Relaxed structures: C5H4N2Se2

Hydrostatic pressure was applied to C5H4N2Se2. The atoms and the lattice relaxed at each pressure.

C5H4N2Se2 (P21/m), relaxed in optPBE-vdW (VASP):
{"group": "P2_1/m", "cell": {"a": 6.845, "b": 5.783, "c": 8.329, "beta": 103.02}, "sites": [["C", "2e", 0.0501, 0.75, 0.417], ["C", "2e", 0.231, 0.75, 0.6889], ["C", "2e", 0.2312, 0.75, 0.8594], ["C", "2e", 0.4019, 0.75, 0.4634], ["C", "2e", 0.413, 0.75, 0.6293], ["H", "2e", 0.0908, 0.25, 0.6759], ["H", "2e", 0.2055, 0.75, 0.2302], ["H", "2e", 0.4409, 0.25, 0.2852], ["H", "2e", 0.4685, 0.25, 0.5919], ["N", "2e", 0.0487, 0.75, 0.5734], ["N", "2e", 0.2186, 0.75, 0.3563], ["Se", "2e", 0.0075, 0.25, 0.0645], ["Se", "2e", 0.4822, 0.75, 0.0167]]}

C5H4N2Se2 (P21/m), at 0.5 GPa, relaxed in r2SCAN+D3(BJ) (our DFT code):
{"group": "P2_1/m", "cell": {"a": 6.701, "b": 5.592, "c": 8.179, "beta": 103.04}, "sites": [["C", "2e", 0.0553, 0.75, 0.413], ["C", "2e", 0.2324, 0.75, 0.8603], ["C", "2e", 0.2342, 0.75, 0.6883], ["C", "2e", 0.4117, 0.75, 0.4637], ["C", "2e", 0.4205, 0.75, 0.631], ["H", "2e", 0.0864, 0.25, 0.6826], ["H", "2e", 0.2167, 0.75, 0.227], ["H", "2e", 0.4323, 0.25, 0.281], ["H", "2e", 0.4559, 0.25, 0.5907], ["N", "2e", 0.0513, 0.75, 0.5704], ["N", "2e", 0.2274, 0.75, 0.354], ["Se", "2e", 0.008, 0.25, 0.0646], ["Se", "2e", 0.4854, 0.75, 0.0187]]}

C5H4N2Se2 (P21/m), at 0.5 GPa, relaxed in rVV10 (our DFT code):
{"group": "P2_1/m", "cell": {"a": 6.6, "b": 5.738, "c": 8.296, "beta": 103.79}, "sites": [["C", "2e", 0.0364, 0.75, 0.4091], ["C", "2e", 0.2265, 0.75, 0.6829], ["C", "2e", 0.2287, 0.75, 0.8537], ["C", "2e", 0.4021, 0.75, 0.4577], ["C", "2e", 0.415, 0.75, 0.6244], ["H", "2e", 0.1107, 0.25, 0.6853], ["H", "2e", 0.1954, 0.75, 0.2219], ["H", "2e", 0.4324, 0.25, 0.2888], ["H", "2e", 0.4637, 0.25, 0.5968], ["N", "2e", 0.0358, 0.75, 0.5662], ["N", "2e", 0.2109, 0.75, 0.3492], ["Se", "2e", 0.0152, 0.25, 0.0675], ["Se", "2e", 0.4905, 0.75, 0.0139]]}

C5H4N2Se2 (P21/m), at 0.5 GPa, relaxed in optPBE-vdW (VASP):
{"group": "P2_1/m", "cell": {"a": 6.73, "b": 5.74, "c": 8.308, "beta": 103.17}, "sites": [["C", "2e", 0.0505, 0.75, 0.4141], ["C", "2e", 0.2315, 0.75, 0.8579], ["C", "2e", 0.2324, 0.75, 0.6875], ["C", "2e", 0.4087, 0.75, 0.4635], ["C", "2e", 0.4185, 0.75, 0.6296], ["H", "2e", 0.0921, 0.25, 0.6802], ["H", "2e", 0.2112, 0.75, 0.2287], ["H", "2e", 0.4333, 0.25, 0.2837], ["H", "2e", 0.4585, 0.25, 0.5905], ["N", "2e", 0.0475, 0.75, 0.5706], ["N", "2e", 0.223, 0.75, 0.3548], ["Se", "2e", 0.0107, 0.25, 0.066], ["Se", "2e", 0.4861, 0.75, 0.0171]]}

C5H4N2Se2 (P21/m), at 0.5 GPa, relaxed in HSE06+D3(BJ) (our DFT code):
{"group": "P2_1/m", "cell": {"a": 6.784, "b": 5.431, "c": 8.15, "beta": 100.79}, "sites": [["C", "2e", 0.0642, 0.75, 0.4253], ["C", "2e", 0.2325, 0.75, 0.867], ["C", "2e", 0.236, 0.75, 0.6963], ["C", "2e", 0.4119, 0.75, 0.4671], ["C", "2e", 0.4194, 0.75, 0.6338], ["H", "2e", 0.0737, 0.25, 0.6665], ["H", "2e", 0.2241, 0.75, 0.2355], ["H", "2e", 0.4372, 0.25, 0.2819], ["H", "2e", 0.4577, 0.25, 0.5907], ["N", "2e", 0.0588, 0.75, 0.5826], ["N", "2e", 0.2328, 0.75, 0.362], ["Se", "2e", 0.0057, 0.25, 0.0517], ["Se", "2e", 0.4776, 0.75, 0.0186]]}

C5H4N2Se2 (P21/m), at 1 GPa, relaxed in r2SCAN+D3(BJ) (our DFT code):
{"group": "P2_1/m", "cell": {"a": 6.611, "b": 5.56, "c": 8.16, "beta": 103.4}, "sites": [["C", "2e", 0.0547, 0.75, 0.4099], ["C", "2e", 0.232, 0.75, 0.8592], ["C", "2e", 0.2346, 0.75, 0.6871], ["C", "2e", 0.4166, 0.75, 0.4643], ["C", "2e", 0.4243, 0.75, 0.6319], ["H", "2e", 0.0885, 0.25, 0.6872], ["H", "2e", 0.2207, 0.75, 0.2257], ["H", "2e", 0.4267, 0.25, 0.2787], ["H", "2e", 0.4482, 0.25, 0.5885], ["N", "2e", 0.0494, 0.75, 0.5674], ["N", "2e", 0.2302, 0.75, 0.3528], ["Se", "2e", 0.0111, 0.25, 0.0664], ["Se", "2e", 0.4883, 0.75, 0.0198]]}

C5H4N2Se2 (P21/m), at 1 GPa, relaxed in rVV10 (our DFT code):
{"group": "P2_1/m", "cell": {"a": 6.537, "b": 5.703, "c": 8.267, "beta": 104.06}, "sites": [["C", "2e", 0.0348, 0.75, 0.4058], ["C", "2e", 0.2263, 0.75, 0.6812], ["C", "2e", 0.2282, 0.75, 0.8524], ["C", "2e", 0.4045, 0.75, 0.4565], ["C", "2e", 0.417, 0.75, 0.6237], ["H", "2e", 0.1136, 0.25, 0.6898], ["H", "2e", 0.1961, 0.75, 0.2191], ["H", "2e", 0.4288, 0.25, 0.2886], ["H", "2e", 0.4596, 0.25, 0.5974], ["N", "2e", 0.0336, 0.75, 0.5633], ["N", "2e", 0.2116, 0.75, 0.3468], ["Se", "2e", 0.0177, 0.25, 0.0691], ["Se", "2e", 0.4923, 0.75, 0.0146]]}

C5H4N2Se2 (P21/m), at 1 GPa, relaxed in optPBE-vdW (VASP):
{"group": "P2_1/m", "cell": {"a": 6.612, "b": 5.719, "c": 8.298, "beta": 103.57}, "sites": [["C", "2e", 0.0378, 0.75, 0.4113], ["C", "2e", 0.2275, 0.75, 0.6845], ["C", "2e", 0.2297, 0.75, 0.8553], ["C", "2e", 0.4026, 0.75, 0.4587], ["C", "2e", 0.4155, 0.75, 0.6253], ["H", "2e", 0.1088, 0.25, 0.6827], ["H", "2e", 0.1964, 0.75, 0.2239], ["H", "2e", 0.4323, 0.25, 0.2886], ["H", "2e", 0.4636, 0.25, 0.5963], ["N", "2e", 0.0372, 0.75, 0.5683], ["N", "2e", 0.2119, 0.75, 0.3508], ["Se", "2e", 0.0139, 0.25, 0.0657], ["Se", "2e", 0.4903, 0.75, 0.0146]]}

C5H4N2Se2 (P21/m), at 1 GPa, relaxed in HSE06+D3(BJ) (our DFT code):
{"group": "P2_1/m", "cell": {"a": 6.684, "b": 5.405, "c": 8.134, "beta": 101.33}, "sites": [["C", "2e", 0.0624, 0.75, 0.422], ["C", "2e", 0.2319, 0.75, 0.8657], ["C", "2e", 0.2359, 0.75, 0.695], ["C", "2e", 0.4159, 0.75, 0.4677], ["C", "2e", 0.4229, 0.75, 0.6347], ["H", "2e", 0.0775, 0.25, 0.6715], ["H", "2e", 0.2262, 0.75, 0.234], ["H", "2e", 0.4315, 0.25, 0.2795], ["H", "2e", 0.4511, 0.25, 0.5886], ["N", "2e", 0.056, 0.75, 0.5794], ["N", "2e", 0.2342, 0.75, 0.3606], ["Se", "2e", 0.009, 0.25, 0.054], ["Se", "2e", 0.4808, 0.75, 0.0199]]}

C5H4N2Se2 (P21/m), at 1.5 GPa, relaxed in r2SCAN+D3(BJ) (our DFT code):
{"group": "P2_1/m", "cell": {"a": 6.546, "b": 5.53, "c": 8.141, "beta": 103.69}, "sites": [["C", "2e", 0.0534, 0.75, 0.4075], ["C", "2e", 0.2315, 0.75, 0.8584], ["C", "2e", 0.2343, 0.75, 0.6861], ["C", "2e", 0.4194, 0.75, 0.4645], ["C", "2e", 0.4265, 0.75, 0.6322], ["H", "2e", 0.091, 0.25, 0.6909], ["H", "2e", 0.2224, 0.75, 0.2243], ["H", "2e", 0.4231, 0.25, 0.2773], ["H", "2e", 0.4435, 0.25, 0.5874], ["N", "2e", 0.0473, 0.75, 0.5652], ["N", "2e", 0.2313, 0.75, 0.3516], ["Se", "2e", 0.0136, 0.25, 0.0676], ["Se", "2e", 0.4904, 0.75, 0.0208]]}

C5H4N2Se2 (P21/m), at 1.5 GPa, relaxed in rVV10 (our DFT code):
{"group": "P2_1/m", "cell": {"a": 6.482, "b": 5.671, "c": 8.248, "beta": 104.33}, "sites": [["C", "2e", 0.0333, 0.75, 0.4034], ["C", "2e", 0.2258, 0.75, 0.6802], ["C", "2e", 0.2273, 0.75, 0.8516], ["C", "2e", 0.4067, 0.75, 0.4565], ["C", "2e", 0.4186, 0.75, 0.6239], ["H", "2e", 0.1162, 0.25, 0.6933], ["H", "2e", 0.1971, 0.75, 0.2176], ["H", "2e", 0.4259, 0.25, 0.2874], ["H", "2e", 0.4558, 0.25, 0.5966], ["N", "2e", 0.0314, 0.75, 0.5611], ["N", "2e", 0.2122, 0.75, 0.3455], ["Se", "2e", 0.0203, 0.25, 0.0704], ["Se", "2e", 0.4936, 0.75, 0.0155]]}

C5H4N2Se2 (P21/m), at 1.5 GPa, relaxed in optPBE-vdW (VASP):
{"group": "P2_1/m", "cell": {"a": 6.55, "b": 5.684, "c": 8.275, "beta": 103.83}, "sites": [["C", "2e", 0.0368, 0.75, 0.4087], ["C", "2e", 0.2272, 0.75, 0.6835], ["C", "2e", 0.2289, 0.75, 0.8545], ["C", "2e", 0.4056, 0.75, 0.4587], ["C", "2e", 0.4177, 0.75, 0.6256], ["H", "2e", 0.1109, 0.25, 0.6865], ["H", "2e", 0.1984, 0.75, 0.2222], ["H", "2e", 0.4287, 0.25, 0.2872], ["H", "2e", 0.4587, 0.25, 0.5954], ["N", "2e", 0.0353, 0.75, 0.5659], ["N", "2e", 0.2133, 0.75, 0.3494], ["Se", "2e", 0.0166, 0.25, 0.0669], ["Se", "2e", 0.492, 0.75, 0.0157]]}

C5H4N2Se2 (P21/m), at 1.5 GPa, relaxed in HSE06+D3(BJ) (our DFT code):
{"group": "P2_1/m", "cell": {"a": 6.604, "b": 5.379, "c": 8.118, "beta": 101.7}, "sites": [["C", "2e", 0.0618, 0.75, 0.4196], ["C", "2e", 0.2316, 0.75, 0.8649], ["C", "2e", 0.2363, 0.75, 0.6942], ["C", "2e", 0.4202, 0.75, 0.4686], ["C", "2e", 0.4263, 0.75, 0.6357], ["H", "2e", 0.0794, 0.25, 0.6754], ["H", "2e", 0.2296, 0.75, 0.2331], ["H", "2e", 0.4264, 0.25, 0.2772], ["H", "2e", 0.4445, 0.25, 0.5864], ["N", "2e", 0.0544, 0.75, 0.577], ["N", "2e", 0.2365, 0.75, 0.3598], ["Se", "2e", 0.0117, 0.25, 0.0555], ["Se", "2e", 0.4834, 0.75, 0.0212]]}
